Orthorhombic MoZr2TiN4 from first principles

This crystal was modelled from HfZr2TiN4 (Cmmm; itself made from TiN by substitution) by replacing Hf by Mo.

How was it computed?
Structure relaxed by r2SCAN in our DFT code. Relaxed separately: the hybrid HSE06 (our DFT code), PBEsol (our DFT code) and the machine-learned potential MACE-MPA-0.

Computing times, on virtual CPUs of a shared AMD EPYC server
Method | k-points | One run
r2SCAN (our DFT code) | 7×7×11 | 31 s on 1 CPU
r2SCAN (VASP) | 7×7×11 | not given
PBEsol (our DFT code) | 7×7×11 | 30 s on 1 CPU
r2SCAN (our DFT code, second run) | 7×7×11 | 51 s on 1 CPU
mTASK (VASP) | 7×7×11 | not given
HSE06 (our DFT code) | 6×6×9 | 40 s on 4 CPUs
HISS (our DFT code) | 6×6×9 | 43 s on 4 CPUs
HSE06 (VASP) | 6×6×10 | not given
MACE-MPA-0 | n/a | under 1 s on 1 CPU
One run is the wall time to compute the 8-atom cell from scratch, at fixed geometry with those k-points, plus any analysis of its bands, orbitals and charges, which differs between methods. HSE06 (VASP) takes its exact exchange from every second k-point along each axis.

A machine-learned potential finds that this structure, once disturbed, distorts and gains at least 6 meV per atom. HSE06 tends to make a metal's bands too wide and its moments too large, so a GGA is often nearer to measurement. The density of states is a broadened average over interpolated bands, and can be 20% or more from the value at the Fermi level itself.

What does the calculation predict?
Property | r2SCAN | HSE06 | PBEsol | MACE-MPA-0
Formation energy (eV/atom) | −1.501 | −1.409 | −1.496 | −1.340
Volume per atom (Å³) | 10.96 | 10.78 | 10.72 | 11.23
Bulk modulus (GPa) | n/a | n/a | 293 | 267
Density of states at E_F (states/eV per atom) | 0.34 | 0.19 | 0.38 | n/a
Shear modulus (GPa) | n/a | n/a | 164 | 115
Debye temperature from elasticity (K) | n/a | n/a | 707 | 600
Highest phonon at Γ (cm⁻¹) | n/a | n/a | 616 | 539

It has no band gap in r2SCAN, and the states at the Fermi level are mainly Mo d and Ti d. It has none in HSE06 or HISS either.

What is known of its stability?
At 0 K, PBEsol finds no imaginary vibration at the zone centre, though MACE-MPA-0 finds it unstable, with imaginary vibration at the zone centre (down to 61i cm⁻¹).

Where are the atoms?
Orthorhombic, Cmmm (No. 65), with a = 6.306 Å, b = 8.879 Å, c = 3.133 Å
N 4i (0, 0.261, 0), 4h (0.265, 0, 1/2)
Ti 2b (0, 1/2, 0)
Zr 4f (1/4, 1/4, 1/2)
Mo 2a (0, 0, 0)